Relaxed structures: EuLiTeF

Superlattices of EuLiTeF and EuLiTeH were built with (100) interfaces. Each has n planes of F and then n of H, and n was varied. Each stands free: its atoms and lattice relaxed, so the two kinds of layer share one in-plane lattice. The two pure crystals are given unstrained, in the same structure.

Eu2Li2Te2HF (P-4m2), 1 + 1 superlattice, spin-polarized, relaxed in r2SCAN:
{"group": "P-4m2", "cell": {"a": 4.29, "c": 9.256}, "sites": [["Eu", "2g", 0, 0.5, 0.3638], ["F", "1c", 0.5, 0.5, 0.5], ["H", "1d", 0, 0, 0.5], ["Li", "1a", 0, 0, 0], ["Li", "1b", 0.5, 0.5, 0], ["Te", "2g", 0, 0.5, 0.8118]]}

Eu2Li2Te2HF (P21/m), 2 + 2 superlattice, spin-polarized, relaxed in r2SCAN:
{"group": "P2_1/m", "cell": {"a": 8.578, "b": 4.285, "c": 9.274, "beta": 90.03}, "sites": [["Eu", "2e", 0.1263, 0.25, 0.3609], ["Eu", "2e", 0.3752, 0.75, 0.6345], ["F", "2e", 0.1238, 0.75, 0.4994], ["H", "2e", 0.3754, 0.25, 0.4994], ["Li", "2e", 0.1263, 0.75, 0.0013], ["Li", "2e", 0.3762, 0.25, 0.0012], ["Te", "2e", 0.1266, 0.25, 0.8142], ["Te", "2e", 0.377, 0.75, 0.1902]]}

EuLiTeH (P4/nmm), spin-polarized, relaxed in r2SCAN:
{"group": "P4/nmm", "origin": 2, "cell": {"a": 4.295, "c": 9.024}, "sites": [["Eu", "2c", 0.25, 0.25, 0.6318], ["H", "2b", 0.25, 0.75, 0.5], ["Li", "2a", 0.25, 0.75, 0], ["Te", "2c", 0.25, 0.25, 0.1931]]}
